Trigonal InAsSnS from first principles

InAsSnS was modelled from InSbSnS (R3m) by replacing Sb by As.

r2SCAN: meta-GGA DFT (VASP), gave the structure
PBEsol: plane-wave DFT (Quantum ESPRESSO), relaxed for itself
PET-OMat-S: machine-learned potential, relaxed for itself
AM05: plane-wave DFT (VASP), at the r2SCAN geometry

Computing times, on virtual CPUs of a shared Intel Xeon server
Method | k-points | One run
r2SCAN (VASP) | 10×10×10 | not given
r2SCAN (GPAW) | 10×10×10 | 3.4 min on 8 CPUs
PBEsol (Quantum ESPRESSO) | 10×10×10 | not given
AM05 (VASP) | 10×10×10 | not given
OFR2 (VASP) | 10×10×10 | not given
HSE06 (VASP) | 10×10×10 | not given
PET-OMat-S | n/a | under 1 s on 1 CPU
One run is the wall time to compute the 4-atom cell from scratch, at fixed geometry with those k-points, plus any analysis of its bands, orbitals and charges, which differs between methods. HSE06 (VASP) takes its exact exchange from every second k-point along each axis.

The formation energy's elemental references include the S8 molecule. The Fermi velocity is from interpolated bands, which at times puts it 10 to 20% too low. The density of states is a broadened average over interpolated bands, and can be 20% or more from the value at the Fermi level itself.

The crystal is trigonal (R3m). Its primitive cell in POSCAR format:
InAsSnS
1.0
4.6607 0 0
-2.3303 -4.0362 0
0 2.6908 -5.8558
S In Sn As
1 1 1 1
Direct
0.1398 0.2796 0.4194
0.9926 0.9852 0.9777
0.4712 0.9424 0.4137
0.6261 0.2522 0.8783

Property | Method and value
Formation energy (eV/atom) | r2SCAN gives −0.276, PBEsol gives −0.206, PET-OMat-S gives −0.211
Volume per atom (Å³) | r2SCAN gives 27.54, PBEsol gives 26.59, PET-OMat-S gives 28.71
Bulk modulus (GPa) | PET-OMat-S gives 29
Density of states at E_F (states/eV per atom) | r2SCAN gives 0.13, PBEsol gives 0.13, AM05 gives 0.15
Mean Fermi velocity (10⁵ m/s) | AM05 gives 4.6

It has no band gap in r2SCAN. It has none in HSE06 either.

At 0 K, PET-OMat-S finds no imaginary vibration in a supercell of 32 atoms.